Crystal record: PtBi2SnO6 (R3)

This crystal was derived from NiIn2SnO6 (R3) by replacing Ni by Pt, then replacing In by Bi.

How was it computed?
We optimised the atoms and lattice with plane-wave r2SCAN in our DFT code, keeping the symmetry. For comparison we relaxed it with the hybrid HSE06 (our DFT code) and PBEsol (our DFT code).

Computing times, on virtual CPUs of a shared AMD EPYC server
Method | k-points | One run
r2SCAN (our DFT code) | 7×7×7 | 2.1 min on 1 CPU
r2SCAN (VASP) | 7×7×7 | not given
PBEsol (our DFT code) | 7×7×7 | 80 s on 1 CPU
MGGAC (VASP) | 7×7×7 | not given
r2SCAN (our DFT code, second run) | 7×7×7 | 75 s on 1 CPU
HSE06 (our DFT code) | 7×7×7 | 82 s on 8 CPUs
One run is the wall time to compute the 10-atom cell from scratch, at fixed geometry with those k-points, plus any analysis of its bands, orbitals and charges, which differs between methods.

HSE06 tends to make a metal's bands too wide and its moments too large, so a GGA is often nearer to measurement. The density of states is a broadened average over interpolated bands, and can be 20% or more from the value at the Fermi level itself.

What does the calculation predict?
Formation energy (eV/atom): r2SCAN gives −0.995, HSE06 gives −0.780, PBEsol gives −0.975
Volume per atom (Å³): r2SCAN gives 14.12, HSE06 gives 14.29, PBEsol gives 13.97
Density of states at E_F (states/eV per atom): r2SCAN gives 0.46, HSE06 gives 0.37, PBEsol gives 0.38

It has no band gap in r2SCAN, and the states at the Fermi level are mainly Pt d and O p. It has none in HSE06 either. Local-orbital LDA in the program SIESTA disagrees on the formation energy, giving −1.322 eV/atom.

What is known of its stability?
At 0 K, the machine-learned potential MACE-MPA-0 finds it unstable, with imaginary vibration at the zone centre (down to 65i cm⁻¹).

Where are the atoms?
The crystal is trigonal (R3). Its primitive cell in JSON:
{"lattice_angstrom": [[2.9259, 1.6892, 4.7629], [-2.9259, 1.6892, 4.7629], [0.0, -3.3785, 4.7629]], "species": ["O", "O", "O", "O", "O", "O", "Pt", "Bi", "Bi", "Sn"], "fractional": [[0.1546, 0.6894, 0.356], [0.6894, 0.356, 0.1546], [0.356, 0.1546, 0.6894], [0.2171, 0.6533, 0.8316], [0.6533, 0.8316, 0.2171], [0.8316, 0.2171, 0.6533], [0.002, 0.002, 0.002], [0.7827, 0.7827, 0.7827], [0.282, 0.282, 0.282], [0.5014, 0.5014, 0.5014]]}